Relaxed structures: MoSSe

Superlattices of MoSSe and WSSe were built with (0001) interfaces. Each has n planes of Mo and then n of W, and n was varied. Each stands free: its atoms and lattice relaxed, so the two kinds of layer share one in-plane lattice. The two pure crystals are given unstrained, in the same structure.

MoWS2Se2 (P-6m2), 1 + 1 superlattice, relaxed in PBE+D3(BJ) (VASP):
{"group": "P-6m2", "cell": {"a": 3.214, "c": 12.413}, "sites": [["Mo", "1e", "2/3", "1/3", 0], ["S", "2g", 0, 0, 0.1244], ["Se", "2i", "2/3", "1/3", 0.3621], ["W", "1b", 0, 0, 0.5]]}

MoWS2Se2 (P3m1), 2 + 2 superlattice, relaxed in PBE+D3(BJ) (VASP):
{"group": "P3m1", "cell": {"a": 3.212, "c": 24.865}, "sites": [["Mo", "1a", 0, 0, 0.9998], ["Mo", "1b", "1/3", "2/3", 0.7505], ["S", "1b", "1/3", "2/3", 0.062], ["S", "1b", "1/3", "2/3", 0.4376], ["S", "1b", "1/3", "2/3", 0.5627], ["S", "1b", "1/3", "2/3", 0.9377], ["Se", "1a", 0, 0, 0.1806], ["Se", "1a", 0, 0, 0.3184], ["Se", "1a", 0, 0, 0.6822], ["Se", "1a", 0, 0, 0.8189], ["W", "1a", 0, 0, 0.5002], ["W", "1b", "1/3", "2/3", 0.2495]]}
